Relaxed structures: Ge3Si3N8

In Ge3Si3N8, one Si atom in 6 was replaced by Al, Sn or Sb. All runs used one cell of 28 atoms, in which the atoms and the lattice relaxed.

Al substituting for Si in Ge3Si3N8 (P31c), 1 in 6, spin-polarized, relaxed in PBE (VASP):
28
Lattice="0.0048 -0.0023 5.84 8.1171 -0.0188 0.0066 4.0423 6.9758 0.0006" pbc="T T T"
N 8.091 4.621 0.694
Ge 9.53 3.543 1.148
Ge 6.424 3.962 1.173
Ge 8.324 6.397 1.157
N 10.888 4.839 1.376
N 6.534 6.941 1.387
N 6.886 2.196 1.465
N 9.271 2.679 2.768
N 5.796 4.69 2.761
N 9.238 6.544 2.772
N 8.101 0.013 2.873
Si 7.776 1.775 2.882
Si 10.817 5.798 2.861
Si 5.706 6.422 2.851
N 4.072 2.306 3.584
Ge 4.291 0.524 4.071
Ge 2.421 2.99 4.067
Ge 5.493 3.409 4.058
N 2.481 0.038 4.277
N 6.864 2.191 4.272
N 2.857 4.816 4.292
N 5.122 0.346 5.684
N 1.809 2.303 5.683
N 5.159 4.207 5.698
Si 1.708 0.552 5.775
Al 6.787 1.135 5.802
Si 3.739 5.214 5.779
N 4.128 6.908 5.79

Sn substituting for Si in Ge3Si3N8 (P31c), 1 in 6, relaxed in PBE (VASP):
28
Lattice="0.0105 0 5.9087 8.1858 -0.0175 0.0144 4.0778 7.009 0.0072" pbc="T T T"
N 8.164 4.628 0.755
Ge 9.62 3.551 1.181
Ge 6.472 4.033 1.216
Ge 8.381 6.395 1.2
N 10.977 4.868 1.391
N 6.605 6.968 1.417
N 6.898 2.28 1.607
N 9.384 2.674 2.801
N 5.798 4.748 2.793
N 9.342 6.594 2.793
N 8.154 0.045 2.911
Si 7.87 1.805 2.938
Si 10.933 5.831 2.9
Si 5.726 6.487 2.883
N 4.106 2.326 3.646
Ge 4.298 0.529 4.069
Ge 2.443 3 4.116
Ge 5.518 3.453 4.09
N 2.506 0.043 4.302
N 6.969 2.33 4.294
N 2.901 4.835 4.342
N 5.048 0.308 5.722
N 1.801 2.302 5.743
Si 1.785 0.534 5.837
N 5.212 4.175 5.78
Sn 6.871 1.122 5.901
Si 3.796 5.182 5.852
N 4.285 6.835 5.861

Sb substituting for Si in Ge3Si3N8 (P31c), 1 in 6, spin-polarized, relaxed in PBE (VASP):
28
Lattice="0.0145 0.0203 5.8514 8.313 -0.0121 0.0198 4.1459 6.9908 0.034" pbc="T T T"
Sb 6.888 0.954 0.092
N 8.314 4.653 0.728
Ge 9.772 3.568 1.179
Ge 6.615 4.036 1.195
Ge 8.481 6.413 1.229
N 11.16 4.869 1.394
N 6.704 6.942 1.454
N 7.102 2.296 1.578
N 9.508 2.723 2.821
N 5.934 4.713 2.791
N 9.496 6.591 2.809
N 8.297 0.046 2.871
Si 11.112 5.847 2.89
Si 5.812 6.451 2.887
Si 8.023 1.8 2.955
N 4.157 2.361 3.528
Ge 4.323 0.574 3.999
Ge 2.504 3.026 4.078
Ge 5.607 3.402 4.063
N 2.548 0.066 4.235
N 7.038 2.218 4.317
N 2.969 4.853 4.326
N 4.867 0.624 5.747
N 1.864 2.329 5.699
N 5.309 4.133 5.745
Si 1.862 0.563 5.779
Si 3.912 5.172 5.815
N 4.473 6.797 5.787
